Relaxed structures: Pb4Sn3Te7

One point defect at a time was put into Pb4Sn3Te7: Sn vacancy (site 1 of 2); Te vacancy (next to 2 Pb and 4 Sn); O interstitial. The perfect cell has 28 atoms. Its lattice was held, and the atoms relaxed.

Pb4Sn3Te7 (P-1), relaxed in PBEsol:
{"group": "P-1", "cell": {"a": 4.515, "b": 10.066, "c": 11.054, "alpha": 111.52, "beta": 90.05, "gamma": 102.85}, "sites": [["Pb", "2i", 0.2828, 0.5664, 0.3515], ["Pb", "2i", 0.4267, 0.854, 0.7848], ["Sn", "1b", 0, 0, 0.5], ["Sn", "2i", 0.1398, 0.2806, 0.9239], ["Te", "1a", 0, 0, 0], ["Te", "2i", 0.142, 0.284, 0.4331], ["Te", "2i", 0.2864, 0.5728, 0.8684], ["Te", "2i", 0.4296, 0.8592, 0.2881]]}

A neutral Sn vacancy (site 1 of 2) in Pb4Sn3Te7 (P-1), 28-atom cell, relaxed in PBEsol:
{"group": "P-1", "cell": {"a": 9.03, "b": 10.066, "c": 11.915, "alpha": 114.85, "beta": 100.97, "gamma": 102.85}, "sites": [["Pb", "2i", 0.0703, 0.0711, 0.2179], ["Pb", "2i", 0.2098, 0.2019, 0.6473], ["Pb", "2i", 0.2799, 0.7833, 0.3497], ["Pb", "2i", 0.4225, 0.9238, 0.7799], ["Sn", "1h", 0.5, 0.5, 0.5], ["Sn", "2i", 0.1423, 0.6419, 0.9197], ["Sn", "2i", 0.3671, 0.3641, 0.0901], ["Te", "2i", 0.0397, 0.2985, 0.8708], ["Te", "2i", 0.1015, 0.8468, 0.5658], ["Te", "2i", 0.1844, 0.428, 0.2858], ["Te", "2i", 0.2506, 0.0005, 0.0005], ["Te", "2i", 0.3251, 0.5701, 0.7121], ["Te", "2i", 0.3954, 0.1507, 0.4349], ["Te", "2i", 0.4541, 0.7031, 0.131]]}

A neutral Te vacancy (next to 2 Pb and 4 Sn) in Pb4Sn3Te7 (P-1), 28-atom cell, relaxed in PBEsol:
27
Lattice="0.0089 -9.0302 -0.0009 -9.8116 -2.2479 0.0134 -5.6697 2.2622 -10.2325" pbc="T T T"
Te -5.681 2.249 -10.228
Sn -8.881 -2.218 -9.416
Sn -8.696 -6.854 -9.34
Te -11.819 -6.758 -8.89
Te -11.989 -2.238 -8.844
Pb -5.124 -4.491 -8.035
Pb -5.469 0.012 -7.958
Te -8.231 -4.507 -7.295
Pb -11.161 -9.017 -6.684
Pb -11.372 -4.502 -6.614
Te -4.502 -6.781 -5.872
Te -4.659 -2.238 -5.811
Sn -7.641 -6.784 -5.181
Sn -7.724 -2.25 -5.112
Te -10.728 -6.778 -4.441
Te -10.778 -2.23 -4.438
Pb -4.036 -4.542 -3.593
Pb -4.11 0.022 -3.591
Te -7.215 -9.009 -2.96
Te -7.207 -4.513 -3.03
Pb -10.359 -9.012 -2.173
Pb -10.339 -4.504 -2.192
Te -3.641 -6.763 -1.263
Te -3.653 -2.259 -1.348
Sn -6.733 -2.252 -0.759
Sn -6.789 -6.762 -0.741
Te -0.029 -4.488 -0.005

A neutral O interstitial in Pb4Sn3Te7 (P-1), 28-atom cell, relaxed in PBEsol:
29
Lattice="0.0089 -9.0302 -0.0009 -9.8116 -2.2479 0.0134 -5.6697 2.2622 -10.2325" pbc="T T T"
Te -5.792 2.022 -10.156
Te -5.889 -2.037 -10.139
Sn -8.917 -2.196 -9.478
Sn -8.702 -6.831 -9.42
Te -11.893 -2.265 -8.866
Te -11.594 -6.755 -8.68
Pb -5.007 -4.501 -8.371
Pb -5.112 -0.018 -7.839
Te -8.186 -4.486 -7.382
Te -8.244 -0.015 -7.301
Pb -11.352 -9.125 -6.613
Pb -11.291 -4.4 -6.569
Te -4.627 -6.677 -5.803
Te -4.585 -2.347 -5.778
Sn -7.756 -6.633 -5.169
Sn -7.636 -2.395 -5.14
Te -10.742 -6.817 -4.407
Te -10.649 -2.204 -4.379
Pb -4.014 0.058 -3.685
Pb -4.105 -4.573 -3.491
Te -7.101 -9.004 -3.298
Te -7.238 -4.521 -3.007
Pb -10.443 -4.539 -2.272
Pb -10.211 -8.995 -1.944
Te -3.619 -6.818 -1.282
Te -3.678 -2.204 -1.34
Sn -7.075 -7.192 -0.731
Sn -7.058 -1.754 -0.745
O -8.238 -8.998 -0.424
